Na3VS2O9 (P21/m)

The starting structure is that of Na3VP2O9 (P21/m), with P replaced by S.

VASP relaxed the atoms and the lattice in PBE+U, with PBE PAW potentials (O, Na_pv, S, V_pv), a 520 eV cutoff, Gaussian smearing of 0.05 eV, U = 3.25 eV on V d and 4×4×3 k-points along the computed cell's own vectors. r2SCAN was run once at that geometry, with no U, from the same starting spins. The spins are collinear and spin–orbit coupling is left out, so no moment has an orbital part. An atom's moment is the part within a sphere round it, so the atoms' moments needn't add up to the cell's. In a test, such moments on V to Ni lay typically 0.2 to 0.4 μB from measured ordered moments. In a test, a search of spin orders like the one below ended with antiparallel spins for three in four known antiferromagnets, and with parallel ones for seven in eight ferromagnets.

Computing times, on virtual CPUs of a shared server
Method | k-points | Work | Runs | Total CPU time
PBE+U (VASP) | 4×4×3 | 1 cell of 30 atoms, relaxed | 4 | 3.9 h
r2SCAN (VASP) | 4×4×3 | 1 cell of 30 atoms, fixed geometry | 1 | 85 min
A total includes any relaxation, mostly from another method's geometry, and further runs for band edges, spin states, other properties or references, whose cells and meshes can differ.

The PBE+U formation energy is against the pure elements, each relaxed by the same method but with no U on V. It includes the fitted corrections of Wang et al. (2021) that the Materials Project uses: −0.687 eV for each O and −1.700 eV for each V. In a test on known compounds, such values lay typically 0.05 eV per atom from measured enthalpies, and over 0.18 in one case of ten. It doesn't show whether the crystal is stable against other compounds.

Net spin moment of the 30-atom cell: PBE+U gives 4.00 μB, r2SCAN gives 4.00 μB
Formation energy: PBE+U gives −2.156 eV/atom
Volume: PBE+U gives 12.85 Å³ per atom

In PBE+U the state given has parallel spins, and a gap at the computed k-points. Its spins started with sizes of 3 μB on V. The crystal was first relaxed from a start with parallel spins, and one other pattern of signs was then tried at that geometry. The first state is the one given. The other had antiparallel spins that cancel, and lay within 1 meV per atom of V of it, above or below. So small a difference leaves the true order open. The relaxation kept the symmetry of the atoms and their starting spins. Any distortions of under 0.02 Å were then averaged out.

The crystal is monoclinic (P21/m). Its 30-atom cell in extended XYZ format, in Å:
30
Lattice="6.5364 0 0.0278 0 6.6157 0 -3.1862 0 8.9011" pbc="T T T"
O -1.14 4.962 5.4
O 4.491 1.654 3.529
O 3.407 2.848 5.389
O -0.056 6.155 3.54
O -0.056 3.768 3.54
O 3.407 0.46 5.389
O -0.013 1.654 5.724
O 3.363 4.962 3.205
O 2.125 1.654 3.68
O 1.225 4.962 5.249
O 0.07 1.654 1.688
O 3.28 4.962 7.241
O -2.491 1.654 8.233
O 5.841 4.962 0.696
O 2.075 2.874 0.903
O 1.275 6.182 8.026
O 1.275 3.741 8.026
O 2.075 0.433 0.903
Na 4.394 3.38 1.812
Na -1.044 0.072 7.116
Na -1.044 3.236 7.116
Na 4.394 6.544 1.812
Na 1.403 4.962 1.793
Na 1.947 1.654 7.136
S 0.006 4.962 4.434
S 3.344 1.654 4.495
S 2.11 4.962 8.207
S 1.24 1.654 0.722
V 3.289 4.962 5.001
V 0.061 1.654 3.927

Spin moments in μB, in the same order of atoms:
PBE+U: 0.00 0.00 0.00 0.00 0.00 0.00 −0.03 −0.03 0.00 0.00 0.00 0.00 0.00 0.00 0.00 0.00 0.00 0.00 0.00 0.00 0.00 0.00 0.00 0.00 0.01 0.01 0.00 0.00 1.91 1.91
r2SCAN: 0.00 0.00 0.00 0.00 0.00 0.00 −0.04 −0.04 0.01 0.01 0.00 0.00 0.00 0.00 0.00 0.00 0.00 0.00 0.00 0.00 0.00 0.00 0.00 0.00 0.01 0.01 0.00 0.00 1.87 1.87